Magnetic moments of BaScMnO4 (Pnma)

The starting structure is that of BaTlVO4 (Pnma), with V replaced by Mn, and Tl replaced by Sc.

VASP relaxed the atoms and the lattice in PBE+U, with PBE PAW potentials (O, Sc_sv, Mn_pv, Ba_sv_GW), a 520 eV cutoff, Gaussian smearing of 0.05 eV, U = 3.9 eV on Mn d and 4×4×2 k-points along the computed cell's own vectors. r2SCAN was run once at that geometry, with no U, from the same starting spins. The spins are collinear and spin–orbit coupling is left out, so no moment has an orbital part. An atom's moment is the part within a sphere round it, so the atoms' moments needn't add up to the cell's. In a test, such moments on V to Ni lay typically 0.2 to 0.4 μB from measured ordered moments. In a test, a search of spin orders like the one below ended with antiparallel spins for three in four known antiferromagnets, and with parallel ones for seven in eight ferromagnets.

Computing times, on virtual CPUs of a shared Intel Xeon server
Method | k-points | Work | Runs | Total CPU time
PBE+U (VASP) | 4×4×2 | 1 cell of 28 atoms, relaxed | 6 | 8.2 h
r2SCAN (VASP) | 4×4×2 | 1 cell of 28 atoms, fixed geometry | 1 | 2.1 h
A total includes any relaxation, mostly from another method's geometry, and further runs for band edges, spin states, other properties or references, whose cells and meshes can differ.

A machine-learned potential finds that the relaxed structure, once disturbed, distorts and gains about 35 meV per atom or more. The atoms moved far, or the cell changed much in shape, as it relaxed. So its bonds may not be those of the starting structure. The PBE+U formation energy is against the pure elements, each relaxed by the same method but with no U on Mn. It includes the fitted corrections of Wang et al. (2021) that the Materials Project uses: −0.687 eV for each O and −1.668 eV for each Mn. In a test on known compounds, such values lay typically 0.05 eV per atom from measured enthalpies, and over 0.18 in one case of ten. It doesn't show whether the crystal is stable against other compounds.

The crystal is orthorhombic (Pnma). Its 28-atom cell in extended XYZ format, in Å:
28
Lattice="6.5278 0 0 0 6.1394 0 0 0 12.371" pbc="T T T"
O 2.487 4.605 0.128
O 4.041 1.535 12.243
O 5.75 4.605 6.058
O 0.777 1.535 6.313
O 5.769 4.605 11.212
O 0.759 1.535 1.159
O 2.505 4.605 7.344
O 4.023 1.535 5.027
O 1.415 0.255 10.583
O 5.113 3.325 1.789
O 4.679 2.815 7.974
O 1.849 5.884 4.397
O 5.113 5.884 1.789
O 1.415 2.815 10.583
O 1.849 3.325 4.397
O 4.679 0.255 7.974
Sc 1.22 4.605 5.849
Sc 5.307 1.535 6.522
Sc 4.484 4.605 0.337
Sc 2.044 1.535 12.034
Mn 4.43 4.605 7.5
Mn 2.097 1.535 4.871
Mn 1.166 4.605 11.057
Mn 5.361 1.535 1.314
Ba 0.923 4.605 2.167
Ba 5.605 1.535 10.204
Ba 4.187 4.605 4.018
Ba 2.341 1.535 8.353

Spin moments in μB, in the same order of atoms:
PBE+U: 0.00 0.00 0.00 0.00 −0.01 0.01 0.01 −0.01 0.01 −0.01 −0.01 0.01 −0.01 0.01 0.01 −0.01 −0.01 0.01 0.01 −0.01 3.76 −3.76 −3.76 3.76 0.00 0.00 0.00 0.00
r2SCAN: −0.03 0.03 0.03 −0.03 −0.04 0.04 0.04 −0.04 −0.02 0.02 0.02 −0.02 0.02 −0.02 −0.02 0.02 −0.01 0.01 0.01 −0.01 3.60 −3.60 −3.60 3.60 0.00 0.00 0.00 0.00

Net spin moment of the 28-atom cell: PBE+U gives 0.00 μB, r2SCAN gives 0.00 μB
Formation energy: PBE+U gives −2.875 eV/atom
Volume: PBE+U gives 17.71 Å³ per atom

In PBE+U the state given has antiparallel spins that cancel, and a gap at the computed k-points. Its spins started with sizes of 5 μB on Mn. The crystal was first relaxed from a start with parallel spins, and two other patterns of signs were then tried at that geometry. The lower lay 1 meV per atom of Mn below the first state, so it was relaxed in its turn and is the one given. The first had parallel spins, with a net moment of 16.00 μB for this cell. So small a difference leaves the true order open. The relaxation kept the symmetry of the atoms and their starting spins. Any distortions of under 0.02 Å were then averaged out.